Relaxed structures: CsAlF4

In CsAlF4, one Al atom in 6 was replaced by Si, Zn or Hg. All runs used one cell of 36 atoms, in which the atoms and the lattice relaxed.

CsAlF4 (P-62m), relaxed in r2SCAN:
{"group": "P-62m", "cell": {"a": 9.468, "c": 3.716}, "sites": [["Al", "3g", 0, 0.2172, 0.5], ["Cs", "3f", 0, 0.5693, 0], ["F", "3f", 0, 0.2092, 0], ["F", "3g", 0, 0.8454, 0.5], ["F", "6k", 0.1573, 0.4215, 0.5]]}

CsAlF4 (P-62m), relaxed in PBEsol:
{"group": "P-62m", "cell": {"a": 9.438, "c": 3.722}, "sites": [["Al", "3g", 0, 0.2188, 0.5], ["Cs", "3f", 0, 0.5689, 0], ["F", "3f", 0, 0.2107, 0], ["F", "3g", 0, 0.8439, 0.5], ["F", "6k", 0.1585, 0.4244, 0.5]]}

Si substituting for Al in CsAlF4 (P-62m), 1 in 6, spin-polarized, relaxed in r2SCAN:
{"group": "Amm2", "cell": {"a": 7.42, "b": 16.962, "c": 9.673}, "sites": [["Al", "2a", 0, 0, 0.7868], ["Al", "4d", 0, 0.1048, 0.1048], ["Al", "4e", 0.5, 0.1051, 0.1092], ["Cs", "4c", 0.247, 0, 0.4288], ["Cs", "8f", 0.248, 0.2249, 0.7899], ["F", "2a", 0, 0, 0.1501], ["F", "2b", 0.5, 0, 0.1503], ["F", "4c", 0.2654, 0, 0.7978], ["F", "4d", 0, 0.0739, 0.9219], ["F", "4d", 0, 0.0749, 0.6654], ["F", "4d", 0, 0.1275, 0.2813], ["F", "4d", 0, 0.2031, 0.0509], ["F", "4e", 0.5, 0.0708, 0.6736], ["F", "4e", 0.5, 0.071, 0.918], ["F", "4e", 0.5, 0.1283, 0.2843], ["F", "4e", 0.5, 0.2012, 0.047], ["F", "8f", 0.2517, 0.0996, 0.0992], ["Si", "2b", 0.5, 0, 0.7904]]}

Si substituting for Al in CsAlF4 (P-62m), 1 in 6, spin-polarized, relaxed in PBEsol:
{"group": "Amm2", "cell": {"a": 7.469, "b": 16.788, "c": 9.594}, "sites": [["Al", "2a", 0, 0, 0.783], ["Al", "4d", 0, 0.1065, 0.1061], ["Al", "4e", 0.5, 0.1069, 0.1104], ["Cs", "4c", 0.2461, 0, 0.4268], ["Cs", "8f", 0.2475, 0.2244, 0.7922], ["F", "2a", 0, 0, 0.1522], ["F", "2b", 0.5, 0, 0.1524], ["F", "4c", 0.2645, 0, 0.7935], ["F", "4d", 0, 0.0755, 0.9206], ["F", "4d", 0, 0.0764, 0.6598], ["F", "4d", 0, 0.1293, 0.2854], ["F", "4d", 0, 0.2066, 0.052], ["F", "4e", 0.5, 0.0724, 0.667], ["F", "4e", 0.5, 0.0729, 0.9166], ["F", "4e", 0.5, 0.13, 0.2886], ["F", "4e", 0.5, 0.2051, 0.049], ["F", "8f", 0.2515, 0.1019, 0.1014], ["Si", "2b", 0.5, 0, 0.786]]}

Zn substituting for Al in CsAlF4 (P-62m), 1 in 6, spin-polarized, relaxed in r2SCAN:
{"group": "Amm2", "cell": {"a": 7.55, "b": 16.295, "c": 9.483}, "sites": [["Al", "2b", 0.5, 0, 0.7801], ["Al", "4d", 0, 0.11, 0.111], ["Al", "4e", 0.5, 0.1093, 0.1079], ["Cs", "4c", 0.2538, 0, 0.4282], ["Cs", "8f", 0.2529, 0.2154, 0.7884], ["F", "2a", 0, 0, 0.1479], ["F", "2b", 0.5, 0, 0.1533], ["F", "4c", 0.2643, 0, 0.7896], ["F", "4d", 0, 0.0806, 0.6441], ["F", "4d", 0, 0.0857, 0.9221], ["F", "4d", 0, 0.1307, 0.292], ["F", "4d", 0, 0.2137, 0.0603], ["F", "4e", 0.5, 0.0789, 0.9237], ["F", "4e", 0.5, 0.0802, 0.6544], ["F", "4e", 0.5, 0.1321, 0.2888], ["F", "4e", 0.5, 0.2124, 0.0555], ["F", "8f", 0.2492, 0.1062, 0.1066], ["Zn", "2a", 0, 0, 0.7838]]}

Zn substituting for Al in CsAlF4 (P-62m), 1 in 6, spin-polarized, relaxed in PBEsol:
{"group": "Amm2", "cell": {"a": 7.56, "b": 16.252, "c": 9.46}, "sites": [["Al", "2a", 0, 0, 0.779], ["Al", "4d", 0, 0.11, 0.1088], ["Al", "4e", 0.5, 0.1105, 0.1118], ["Cs", "4c", 0.2463, 0, 0.4296], ["Cs", "8f", 0.2467, 0.2151, 0.7872], ["F", "2a", 0, 0, 0.1549], ["F", "2b", 0.5, 0, 0.1493], ["F", "4c", 0.2357, 0, 0.7883], ["F", "4d", 0, 0.0796, 0.9233], ["F", "4d", 0, 0.0808, 0.6526], ["F", "4d", 0, 0.1329, 0.2908], ["F", "4d", 0, 0.2137, 0.0556], ["F", "4e", 0.5, 0.0816, 0.6415], ["F", "4e", 0.5, 0.087, 0.9216], ["F", "4e", 0.5, 0.1317, 0.2937], ["F", "4e", 0.5, 0.2149, 0.0602], ["F", "8f", 0.2508, 0.1069, 0.1076], ["Zn", "2b", 0.5, 0, 0.782]]}

Hg substituting for Al in CsAlF4 (P-62m), 1 in 6, spin-polarized, relaxed in r2SCAN:
36
Lattice="0.0008 0.0176 7.5851 9.6207 0 0.0009 -4.8104 8.264 0.0186" pbc="T T T"
Cs 2.883 4.584 0.01
F 1.213 1.783 0.051
F -0.748 1.574 1.725
F -2.022 6.219 1.748
F 5.993 1.485 1.824
F 1.263 0.004 1.896
Al 1.062 1.822 1.934
F 0.688 3.536 1.932
F 5.497 4.736 1.875
Al -3.749 6.45 1.875
Hg 2.622 8.267 1.916
F 1.18 6.787 1.987
F 2.789 2.052 2.063
F 4.061 6.698 2.082
F 0.857 1.721 3.825
Cs -1.933 3.683 3.798
Cs 2.779 4.611 3.849
F -3.601 6.488 3.758
Cs -0.769 8.245 3.846
F 7.649 0.681 4.05
F 1.562 7.048 5.229
F 4.129 7.042 5.353
F 2.734 2.169 5.61
F 1.482 0.013 5.688
Al 7.549 0.015 5.687
Al 1.02 1.789 5.74
F 0.515 3.467 5.729
F 5.324 4.824 5.671
Al 5.829 6.502 5.657
F -2.077 6.122 5.784
F -0.681 1.249 6.048
F 6.371 1.248 6.155
F 2.825 7.614 7.343
Cs 4.047 0.042 7.548
Cs -2.028 3.679 7.544
F 5.669 6.572 7.572
